Relaxed structures: BaCuO2

One point defect at a time was put into BaCuO2: Cu vacancy; Ba vacancy; O interstitial. The perfect cell has 36 atoms. Its lattice was held, and the atoms relaxed.

A neutral Cu vacancy in BaCuO2 (P3121), 36-atom cell, relaxed in r2SCAN:
35
Lattice="5.6908 0 6.9426 -2.8454 4.9283 6.9426 -2.8454 -4.9283 6.9426" pbc="T T T"
Ba 1.937 0.01 2.449
Cu -1.17 -1.993 3.49
Ba -0.979 1.755 4.647
O -1.105 3.393 6.713
O 1.812 -1.787 6.775
Ba -0.914 -1.669 6.899
O -2.292 0.826 7.137
O 3.722 0.753 7.243
Cu -1.193 1.976 8.086
O -2.339 -2.353 8.973
O 0.414 2.194 8.991
Ba -3.736 0.027 9.237
Ba 2.074 -0.024 9.161
O 0.406 -2.367 9.544
O 3.343 2.538 9.452
O -2.433 2.558 9.534
Cu 1.808 2.966 10.356
Cu -1.121 -1.885 10.453
O 0.748 4.134 11.219
O 3.507 -0.746 11.338
O -2.263 -0.756 11.358
Ba -0.947 1.732 11.551
Ba 1.683 -3.325 11.702
O 1.825 1.501 11.692
O -1.075 -3.207 11.762
O -3.927 1.544 11.844
Cu 2.259 0.004 12.687
Cu -3.466 0.015 12.775
O 1.739 -1.466 13.676
Ba 1.688 3.279 13.753
Ba -1.004 -1.792 13.901
O -2.308 0.731 14.224
Cu 1.86 -2.937 15.032
Cu -1.153 1.884 15.079
O 0.394 2.344 15.968

A neutral Cu vacancy in BaCuO2 (P3121), 36-atom cell, relaxed in PBEsol:
35
Lattice="5.6533 0 6.8705 -2.8267 4.8959 6.8705 -2.8267 -4.8959 6.8705" pbc="T T T"
Ba 1.885 0.032 2.415
Cu -1.152 -1.977 3.459
Ba -0.976 1.772 4.612
O 1.804 -1.783 6.692
O -1.158 3.393 6.66
Ba -0.88 -1.646 6.808
O -2.217 0.765 7.07
O 3.688 0.718 7.182
Cu -1.172 1.959 8.015
O -2.294 -2.349 8.847
O 0.457 2.108 8.883
Ba -3.701 0.026 9.132
Ba 2.079 -0.035 9.088
O -2.388 2.568 9.446
O 0.431 -2.337 9.454
Cu 1.767 2.948 10.228
Cu -1.116 -1.867 10.336
O 0.688 4.097 11.096
O -2.253 -0.725 11.233
O 3.581 -0.653 11.216
Ba -0.926 1.704 11.429
Ba 1.651 -3.342 11.584
O 1.772 1.486 11.584
O -1.075 -3.185 11.65
O -3.967 1.529 11.723
Cu -3.458 0.023 12.646
Cu 2.252 -0.008 12.551
O 1.657 -1.464 13.501
Ba 1.669 3.246 13.614
Ba -0.999 -1.762 13.759
O -2.292 0.692 14.09
Cu 1.84 -2.909 14.865
Cu -1.149 1.862 14.933
O 0.412 2.304 15.805
O 0.521 -2.294 16.241

A neutral Ba vacancy in BaCuO2 (P3121), 36-atom cell, relaxed in r2SCAN (doubtful: the result may have an error that comes from the set-up or the analysis):
35
Lattice="5.6908 0 6.9426 -2.8454 4.9283 6.9426 -2.8454 -4.9283 6.9426" pbc="T T T"
Cu -1.167 -2.038 3.475
Ba -0.923 1.617 4.571
Cu 2.281 0.065 5.791
O -0.941 3.265 6.607
O 1.748 -1.436 6.727
Ba -1.017 -1.858 6.981
O -2.189 0.812 7.161
O 3.499 0.785 7.205
Cu -1.159 2.08 8.133
O -2.508 -2.403 9.047
O 0.425 2.205 9.104
Ba 1.977 0.003 9.245
Ba -3.703 -0.001 9.264
O 0.407 -2.191 9.412
O -2.507 2.373 9.484
O 3.243 2.607 9.488
Cu -1.17 -2.084 10.392
Cu 1.705 2.98 10.454
O -2.207 -0.828 11.335
O 3.475 -0.813 11.329
Ba 1.751 -3.231 11.472
Ba -0.982 1.84 11.536
O 0.742 4.085 11.548
O -4.008 1.434 11.778
O 1.884 1.541 11.826
O -0.954 -3.245 11.934
Cu -3.406 -0.064 12.695
Cu 2.32 0.005 12.752
O 1.794 -1.541 13.62
O -2.135 0.887 13.89
Ba 1.911 3.256 13.914
Ba -1.068 -1.614 14.015
Cu 1.687 -2.902 15.033
Cu -1.17 1.961 15.008
O 0.387 2.307 15.947

A neutral Ba vacancy in BaCuO2 (P3121), 36-atom cell, relaxed in PBEsol (doubtful: the result may have an error that comes from the set-up or the analysis):
35
Lattice="5.6533 0 6.8705 -2.8267 4.8959 6.8705 -2.8267 -4.8959 6.8705" pbc="T T T"
Cu -1.167 -2.029 3.438
Ba -0.91 1.597 4.517
Cu 2.257 0.061 5.726
O -0.963 3.237 6.524
O 1.639 -1.408 6.645
Ba -1.019 -1.849 6.908
O 3.515 0.725 7.136
O -2.146 0.762 7.092
Cu -1.137 2.053 8.047
O -2.49 -2.398 8.965
O 0.45 2.168 8.999
Ba 1.969 0.008 9.139
Ba -3.67 -0.004 9.173
O 0.426 -2.138 9.324
O -2.476 2.364 9.394
Cu -1.145 -2.05 10.293
Cu 1.69 2.964 10.342
O -2.146 -0.76 11.218
O 3.468 -0.773 11.194
Ba 1.733 -3.215 11.354
Ba -0.969 1.832 11.426
O 0.758 4.083 11.438
O -4.049 1.42 11.667
O 1.828 1.531 11.717
O -0.983 -3.218 11.823
Cu -3.388 -0.059 12.564
Cu 2.301 0 12.622
O 1.742 -1.542 13.46
O -2.101 0.858 13.741
Ba 1.918 3.23 13.769
Ba -1.059 -1.589 13.869
Cu 1.677 -2.892 14.873
Cu -1.169 1.955 14.856
O 0.413 2.248 15.756
O 0.415 -2.276 16.27

A neutral O interstitial in BaCuO2 (P3121), 36-atom cell, relaxed in r2SCAN:
37
Lattice="5.6908 0 6.9426 -2.8454 4.9283 6.9426 -2.8454 -4.9283 6.9426" pbc="T T T"
Cu -1.119 -1.95 3.459
Ba -0.967 1.677 4.595
Cu 2.248 -0.04 5.749
O 1.748 -1.547 6.702
O -0.981 3.254 6.692
O -2.415 -4.203 6.961
Ba -1.072 -1.847 6.975
O -2.246 0.753 7.219
O 3.34 0.776 7.173
Cu -1.141 1.924 8.126
O 0.41 2.299 9.06
O -2.482 -2.533 9.169
Ba -3.756 -0.063 9.241
Ba 1.962 -0.022 9.27
O 3.314 2.518 9.369
O 0.385 -2.258 9.496
O -2.403 2.587 9.498
Cu 1.738 2.933 10.367
Cu -1.141 -1.899 10.497
O 0.646 4.085 11.34
O 3.474 -0.817 11.382
O -2.323 -0.77 11.459
Ba -1.028 1.662 11.625
Ba 1.889 -3.216 11.697
O -3.824 1.521 11.701
O -1.027 -3.433 11.761
O 1.944 1.582 11.768
Cu 2.255 0.055 12.745
Cu -3.696 -0.017 12.764
O 1.673 -1.412 13.656
Ba -1.005 -1.745 13.891
Ba 1.935 3.321 13.868
O -2.045 0.73 14.154
Cu 1.834 -3.21 15.028
Cu -1.07 1.983 15.049
O 0.439 2.483 15.971
Ba -3.718 0.054 16.117

A neutral O interstitial in BaCuO2 (P3121), 36-atom cell, relaxed in PBEsol:
37
Lattice="5.6533 0 6.8705 -2.8267 4.8959 6.8705 -2.8267 -4.8959 6.8705" pbc="T T T"
Cu -1.114 -1.925 3.41
Ba -0.964 1.658 4.54
Cu 2.22 -0.044 5.685
O 1.66 -1.529 6.623
O -0.99 3.22 6.604
O -2.389 -4.177 6.889
Ba -1.07 -1.827 6.902
O 3.325 0.748 7.104
O -2.219 0.704 7.167
Cu -1.133 1.904 8.047
O 0.428 2.263 8.962
O -2.455 -2.515 9.078
Ba -3.736 -0.064 9.153
Ba 1.943 -0.024 9.169
O 0.404 -2.231 9.413
O -2.358 2.622 9.408
Cu 1.732 2.917 10.261
Cu -1.126 -1.884 10.397
O 3.446 -0.787 11.245
O 0.664 4.094 11.219
O -2.292 -0.733 11.331
Ba -1.02 1.66 11.507
O -1.052 -3.404 11.641
Ba 1.884 -3.207 11.575
O -3.803 1.522 11.577
O 1.897 1.576 11.663
Cu -3.652 -0.009 12.64
Cu 2.237 0.042 12.617
O 1.641 -1.43 13.515
Ba -0.999 -1.743 13.746
Ba 1.931 3.305 13.721
O -2.025 0.685 14.005
Cu 1.826 -3.176 14.862
Cu -1.081 1.965 14.896
O 0.457 2.431 15.783
Ba -3.695 0.056 15.951
O 0.48 -2.381 16.153
